Relaxed structures: HfTiS6

In a sheet of HfTiS6, every S atom was replaced by O, Se or Te. Each began in the structure of HfTiS6, and the atoms and the in-plane lattice relaxed within its symmetry.

A sheet of HfTiO6, relaxed in PBEsol (VASP):
8
Lattice="3.0654 0 0 0 3.9722 0 0 0 17.7692" pbc="T T F"
O 0 0.7 6.603
O 0 2.142 6.603
Ti 1.533 1.421 7.74
O 1.533 3.407 8.467
O 0 1.421 9.114
Hf 0 3.407 9.945
O 1.533 0.185 11.169
O 1.533 2.658 11.169

A sheet of HfTiSe6, relaxed in PBEsol (VASP):
8
Lattice="3.5896 0 0 0 5.2648 0 0 0 19.1203" pbc="T T F"
Se 0 0.709 6.533
Se 0 3.058 6.533
Ti 1.795 1.884 8.035
Se 1.795 4.516 8.974
Se 0 1.884 9.945
Hf 0 4.516 10.982
Se 1.795 0.471 12.568
Se 1.795 3.296 12.568

A sheet of HfTiTe6, relaxed in PBEsol (VASP):
8
Lattice="3.7632 0 0 0 5.8696 0 0 0 19.5707" pbc="T T F"
Te 0 0.713 6.497
Te 0 3.487 6.497
Ti 1.882 2.1 8.083
Te 1.882 5.035 9.164
Te 0 2.1 10.199
Hf 0 5.035 11.392
Te 1.882 0.612 13.04
Te 1.882 3.588 13.04

A sheet of HfTiSe6, held on the lattice of HfTiS6, relaxed in PBEsol (VASP):
8
Lattice="3.4716 0 0 0 4.9751 0 0 0 18.8168" pbc="T T F"
Se 0 0.596 6.282
Se 0 2.964 6.282
Ti 1.736 1.78 7.815
Se 1.736 4.267 8.832
Se 0 1.78 9.765
Hf 0 4.267 10.904
Se 1.736 0.551 12.506
Se 1.736 3.009 12.506
